Relaxed structures: BaLa2ZnO5

In BaLa2ZnO5, one Ba atom in 4 was replaced by Ca, Sr or Pb. All runs used one cell of 36 atoms, in which the atoms and the lattice relaxed.

BaLa2ZnO5 (I4/mcm), relaxed in HSE06:
{"group": "I4/mcm", "cell": {"a": 6.892, "c": 11.592}, "sites": [["Ba", "4a", 0, 0, 0.25], ["La", "8h", 0.1752, 0.3248, 0.5], ["O", "4c", 0, 0, 0], ["O", "16l", 0.1451, 0.3549, 0.1332], ["Zn", "4b", 0, 0.5, 0.25]]}

BaLa2ZnO5 (I4/mcm), relaxed in PBEsol:
{"group": "I4/mcm", "cell": {"a": 6.837, "c": 11.513}, "sites": [["Ba", "4a", 0, 0, 0.25], ["La", "8h", 0.1738, 0.3262, 0.5], ["O", "4c", 0, 0, 0], ["O", "16l", 0.1463, 0.3537, 0.1336], ["Zn", "4b", 0, 0.5, 0.25]]}

Ca substituting for Ba in BaLa2ZnO5 (I4/mcm), 1 in 4, relaxed in HSE06:
36
Lattice="-3.4419 3.4451 5.7863 3.4413 -3.4449 5.7858 6.8784 6.8851 -0.0002" pbc="T T T"
O 1.072 2.53 1.488
O 5.808 4.354 1.486
Zn 3.385 0 2.878
Zn 0.004 3.382 2.883
Ba 3.439 3.442 2.852
Zn 6.875 3.502 2.883
Zn 3.493 6.883 2.878
Ca 6.878 6.88 3.457
O -0.928 2.204 4.128
O 7.808 4.681 4.126
O 2.249 0.905 4.178
O 4.632 5.978 4.176
O 5.968 2.472 4.286
O 0.912 4.411 4.286
O 3.44 3.442 5.738
La 2.258 -1.218 5.799
La 4.672 1.199 5.786
La 1.203 2.239 5.788
La 8.104 2.232 5.799
La 5.676 4.645 5.789
La -1.226 4.652 5.801
La 2.207 5.685 5.788
O 6.878 6.883 5.784
La 4.621 8.102 5.798
O -0.904 2.45 7.216
O 7.784 4.432 7.215
O 2.433 0.961 7.323
O 4.444 5.923 7.322
O 5.895 2.361 7.374
O 0.983 4.521 7.374
Ba -0.001 0 8.634
Ba 3.439 3.441 8.706
O 0.999 2.496 10.019
O 5.88 4.387 10.019
O 0 -0.001 11.438
O 3.439 3.442 11.526

Ca substituting for Ba in BaLa2ZnO5 (I4/mcm), 1 in 4, relaxed in PBEsol:
36
Lattice="-3.4134 3.4154 5.7453 3.4131 -3.4157 5.7453 6.8245 6.8291 -0.0003" pbc="T T T"
O 1.066 2.491 1.483
O 5.76 4.338 1.484
Ba 3.413 3.414 2.833
Zn 3.365 0 2.859
Zn 0.005 3.358 2.863
Zn 6.82 3.469 2.863
Zn 3.461 6.827 2.86
Ca 0.001 -0.003 3.408
O 2.234 0.91 4.147
O -0.925 2.198 4.113
O 7.75 4.629 4.113
O 4.59 5.916 4.148
O 5.897 2.434 4.235
O 0.929 4.393 4.235
O 0 -0.001 5.732
La 4.621 1.179 5.737
La 1.186 2.23 5.748
O 3.413 3.413 5.7
La 5.639 4.596 5.749
La 2.205 5.647 5.737
La 2.252 -1.201 5.764
La 8.027 2.229 5.754
La -1.202 4.598 5.754
La 4.574 8.027 5.763
O -0.917 2.408 7.192
O 7.74 4.419 7.191
O 2.405 0.964 7.277
O 5.843 2.35 7.311
O 0.982 4.476 7.31
O 4.42 5.862 7.277
Ba 0 -0.001 8.577
Ba 3.412 3.413 8.635
O 1.005 2.462 9.943
O 5.82 4.365 9.943
O 0 -0.001 11.366
O 3.413 3.413 11.451

Ca substituting for Ba in BaLa2ZnO5 (I4/mcm), 1 in 4, relaxed in r2SCAN:
36
Lattice="-3.4457 3.4483 5.7801 3.4459 -3.4482 5.7801 6.8891 6.8941 0.0001" pbc="T T T"
O 1.065 2.517 1.497
O 5.826 4.376 1.498
Zn 3.394 0 2.877
Zn 0.003 3.388 2.881
Ba 3.446 3.446 2.858
Zn 6.886 3.504 2.881
Zn 3.496 6.892 2.877
Ca 0 -0.001 3.422
O -0.929 2.218 4.126
O 7.82 4.672 4.127
O 2.257 0.914 4.163
O 4.631 5.977 4.164
O 5.961 2.471 4.262
O 0.927 4.422 4.262
O 3.444 3.446 5.733
La 2.266 -1.216 5.798
O 0 -0.002 5.766
La 4.673 1.197 5.776
La 1.201 2.244 5.781
La 8.113 2.244 5.795
La -1.222 4.649 5.795
La 5.69 4.648 5.781
La 2.217 5.695 5.775
La 4.624 8.108 5.798
O -0.919 2.444 7.233
O 7.81 4.448 7.233
O 2.439 0.967 7.322
O 4.451 5.924 7.323
O 5.902 2.382 7.362
O 0.988 4.511 7.362
Ba 0 -0.001 8.632
Ba 3.445 3.446 8.685
O 1.001 2.493 10.003
O 5.889 4.4 10.002
O 0.001 -0.001 11.439
O 3.445 3.446 11.524

Sr substituting for Ba in BaLa2ZnO5 (I4/mcm), 1 in 4, relaxed in HSE06:
{"group": "C222", "cell": {"a": 9.725, "b": 11.551, "c": 9.725}, "sites": [["Ba", "2a", 0, 0, 0], ["Ba", "2c", 0, 0.5, 0.5], ["Ba", "2d", 0, 0, 0.5], ["La", "4k", 0.25, 0.25, 0.076], ["La", "4k", 0.25, 0.25, 0.4258], ["La", "8l", 0.0751, 0.2516, 0.7516], ["O", "4g", 0, 0.2502, 0], ["O", "4h", 0, 0.2518, 0.5], ["O", "8l", 0.1024, 0.385, 0.2459], ["O", "8l", 0.1055, 0.1173, 0.2504], ["O", "8l", 0.2461, 0.3843, 0.8973], ["O", "8l", 0.2498, 0.1166, 0.6052], ["Sr", "2b", 0, 0.5, 0], ["Zn", "8l", 0.2492, 0.5, 0.2486]]}

Sr substituting for Ba in BaLa2ZnO5 (I4/mcm), 1 in 4, relaxed in PBEsol:
{"group": "C222", "cell": {"a": 9.65, "b": 11.471, "c": 9.649}, "sites": [["Ba", "2a", 0, 0, 0], ["Ba", "2c", 0, 0.5, 0.5], ["Ba", "2d", 0, 0, 0.5], ["La", "4k", 0.25, 0.25, 0.0772], ["La", "4k", 0.25, 0.25, 0.4242], ["La", "8l", 0.0765, 0.2514, 0.7515], ["O", "4g", 0, 0.2504, 0], ["O", "4h", 0, 0.2517, 0.5], ["O", "8l", 0.1013, 0.3854, 0.246], ["O", "8l", 0.104, 0.1167, 0.2504], ["O", "8l", 0.2462, 0.3848, 0.8986], ["O", "8l", 0.2497, 0.1162, 0.6039], ["Sr", "2b", 0, 0.5, 0], ["Zn", "8l", 0.2494, 0.5, 0.2488]]}

Sr substituting for Ba in BaLa2ZnO5 (I4/mcm), 1 in 4, relaxed in r2SCAN:
{"group": "C222", "cell": {"a": 9.743, "b": 11.545, "c": 9.742}, "sites": [["Ba", "2a", 0, 0, 0], ["Ba", "2c", 0, 0.5, 0.5], ["Ba", "2d", 0, 0, 0.5], ["La", "4k", 0.25, 0.25, 0.0764], ["La", "4k", 0.25, 0.25, 0.4253], ["La", "8l", 0.0756, 0.2516, 0.7516], ["O", "4g", 0, 0.2506, 0], ["O", "4h", 0, 0.2517, 0.5], ["O", "8l", 0.1022, 0.3858, 0.2458], ["O", "8l", 0.1053, 0.1166, 0.2504], ["O", "8l", 0.246, 0.3851, 0.8976], ["O", "8l", 0.2498, 0.116, 0.6052], ["Sr", "2b", 0, 0.5, 0], ["Zn", "8l", 0.2492, 0.5, 0.2486]]}

Pb substituting for Ba in BaLa2ZnO5 (I4/mcm), 1 in 4, relaxed in HSE06:
36
Lattice="-3.4623 3.4445 5.7869 3.4586 -3.4675 5.7984 6.9158 6.9068 -0.016" pbc="T T T"
O 1.068 2.585 1.482
O 5.833 4.318 1.476
Zn -0.011 3.42 2.892
Ba 3.434 3.468 2.852
Zn 6.911 3.474 2.87
Zn 3.481 6.919 2.877
Pb 0.217 -0.109 3.371
O 7.867 4.662 4.128
O 2.297 0.861 4.189
O 0.978 4.436 4.25
O -1.047 2.497 4.261
O 6.006 2.473 4.289
O 4.39 5.888 4.261
O 6.866 6.917 5.618
La 4.698 1.184 5.788
La 8.139 2.217 5.839
La 1.214 2.251 5.808
O 3.448 3.378 5.782
La 5.664 4.635 5.775
La -1.214 4.658 5.788
La 2.231 5.697 5.772
La 4.639 8.142 5.766
La 2.303 -1.276 5.9
O 7.725 4.508 7.224
O 2.386 0.906 7.315
O -0.876 2.368 7.259
O 0.983 4.474 7.347
O 4.492 5.921 7.329
O 5.935 2.367 7.357
Zn 0.001 3.406 8.668
Ba 3.48 3.45 8.72
Ba 6.891 6.891 8.675
O 1.037 2.489 10.045
O 5.89 4.445 10.018
O 3.463 3.427 11.532
O 6.86 6.917 11.453

Pb substituting for Ba in BaLa2ZnO5 (I4/mcm), 1 in 4, relaxed in PBEsol:
36
Lattice="-3.4269 3.4196 5.7487 3.4244 -3.4304 5.7536 6.8525 6.8512 -0.0079" pbc="T T T"
O 1.068 2.54 1.482
O 5.772 4.309 1.479
Ba 3.414 3.432 2.834
Zn -0.004 3.391 2.87
Zn 6.844 3.45 2.859
Pb 0.103 -0.054 3.333
O 7.799 4.583 4.139
O 2.307 0.905 4.175
O -0.998 2.388 4.205
O 5.914 2.434 4.237
O 0.964 4.419 4.219
O 4.434 5.872 4.209
O 6.829 6.856 5.633
La 4.634 1.176 5.74
O 3.417 3.391 5.738
La 5.63 4.593 5.746
La 2.217 5.663 5.733
La 2.277 -1.237 5.826
La 1.197 2.248 5.761
La 8.048 2.226 5.782
La -1.199 4.609 5.762
La 4.581 8.068 5.761
O -0.881 2.354 7.217
O 7.689 4.488 7.199
O 2.373 0.936 7.277
O 5.867 2.364 7.303
O 0.98 4.459 7.301
O 4.459 5.882 7.281
Zn -0.012 3.393 8.613
Zn 6.874 3.436 8.615
Ba 6.838 6.845 8.611
Ba 3.434 3.421 8.653
O 1.026 2.452 9.966
O 5.821 4.406 9.953
O 6.823 6.855 11.378
O 3.424 3.414 11.46

Pb substituting for Ba in BaLa2ZnO5 (I4/mcm), 1 in 4, relaxed in r2SCAN:
36
Lattice="-3.4669 3.451 5.7816 3.4617 -3.4701 5.7899 6.9253 6.9178 -0.0145" pbc="T T T"
O 1.065 2.578 1.496
O 5.847 4.337 1.486
Zn -0.011 3.428 2.89
Ba 3.444 3.467 2.856
Zn 6.922 3.477 2.868
Zn 3.484 6.932 2.875
Pb 0.203 -0.102 3.345
O 7.881 4.652 4.127
O 2.313 0.877 4.177
O -1.041 2.487 4.246
O 0.978 4.448 4.238
O 4.411 5.903 4.241
O 6 2.474 4.266
O 6.886 6.927 5.622
La 4.696 1.187 5.777
La 8.145 2.231 5.831
La 1.211 2.259 5.794
O 3.45 3.395 5.768
La 5.678 4.642 5.766
La -1.217 4.659 5.793
La 2.235 5.71 5.765
La 4.639 8.15 5.764
La 2.306 -1.27 5.891
O 7.745 4.519 7.233
O 2.397 0.927 7.316
O -0.891 2.379 7.264
O 0.989 4.479 7.346
O 4.495 5.931 7.324
O 5.932 2.387 7.35
Zn 0.002 3.413 8.661
Ba 3.479 3.452 8.699
Ba 6.9 6.908 8.662
O 1.029 2.483 10.029
O 5.896 4.453 10.003
O 3.462 3.438 11.528
O 6.874 6.926 11.451
